Orthorhombic Ba2SnO4 from first principles

Ba2SnO4 was derived from Sr2SiO4 (Fddd) by replacing Si by Sn, then replacing Sr by Ba.

How was it computed?
We optimised the atoms and lattice with plane-wave r2SCAN in VASP, keeping the symmetry. We then ran the hybrid HSE06 (VASP) on the result. For comparison we relaxed it with PBEsol (GPAW).

Computing times, on virtual CPUs of a shared Intel Xeon server
Method | k-points | One run
r2SCAN (VASP) | 5×5×5 | not given
PBEsol (GPAW) | 5×5×5 | 4.3 min on 8 CPUs
r2SCAN+D3(BJ) (VASP) | 5×5×5 | not given
DD-r2SCANH (VASP) | 3×3×3 | not given
HSE06 (VASP) | 3×3×3 | not given
One run is the wall time to compute the 14-atom cell from scratch, at fixed geometry with those k-points, plus any analysis of its bands, orbitals and charges, which differs between methods. One run of DD-r2SCANH (VASP) leaves out the run for its permittivity. Semilocal runs correct the energies, forces and stresses of HSE06 (VASP) for a coarse k-mesh, and a single run's time leaves them out.

Optical values are for the mean permittivity over polarisations, from direct transitions, broadened by 0.1 eV or more, and lack excitons, local fields and phonons. They have a k-mesh of their own (8×8×8), which can leave them a few per cent off. For HSE06 they come from the transitions of r2SCAN, all moved by the difference between the direct gaps, which can jump by a few tenths of an eV where that gap changes its k-point or its bands. The onset of absorption is not the band gap. In tests on known crystals, it was typically 23% too low in PBEsol and 8% too low in r2SCAN, but 9% too high with the hybrid HSE06. In tests on transparent crystals, the index at 589 nm was typically 11% too high in PBEsol and 6% too high in r2SCAN, and 3 or 4% off with the hybrid HSE06. The HSE06 k-mesh is coarse, which can put its gap about 0.05 eV off.

Where are the atoms?
The crystal is orthorhombic (Fddd). Its primitive cell in fractional coordinates:
a, b, c = 9.001, 7.839, 6.706 Å; α, β, γ = 76.01°, 57.68°, 46.3°
O 0.2976 0.8425 0.478
O 0.9524 0.4075 0.772
O 0.8425 0.2976 0.3819
O 0.4075 0.9524 0.8681
O 0.3819 0.478 0.8425
O 0.8681 0.772 0.4075
O 0.478 0.3819 0.2976
O 0.772 0.8681 0.9524
Sn 0.75 0.75 0.75
Sn 0.5 0.5 0.5
Ba 0.0665 0.4335 0.0665
Ba 0.1835 0.8165 0.1835
Ba 0.4335 0.0665 0.4335
Ba 0.8165 0.1835 0.8165

What is known of its stability?
At 0 K, SG4 in the program VASP finds no imaginary vibration at the zone centre.

What does the calculation predict?
Property | r2SCAN | HSE06 | PBEsol
Band gap (eV) | 3.21 | 4.24 | 2.62
Formation energy (eV/atom) | −2.517 | n/a | −2.311
Volume per atom (Å³) | 20.20 | n/a | 19.95
Onset of strong absorption (10 per μm), in eV | 4.32 | 5.15 | n/a
Reflectance at 589 nm (%) | 10.1 | 8.7 | n/a

In r2SCAN the gap is direct; the valence edge is mainly O p; the conduction edge is mainly O p, Sn s and O s. The hybrid DD-r2SCANH in the program VASP disagrees on the band gap, giving 5.45 eV.

What has been measured?
A sample of this composition has been made, with a cell that fits I4/mmm (Kennedy, 1997).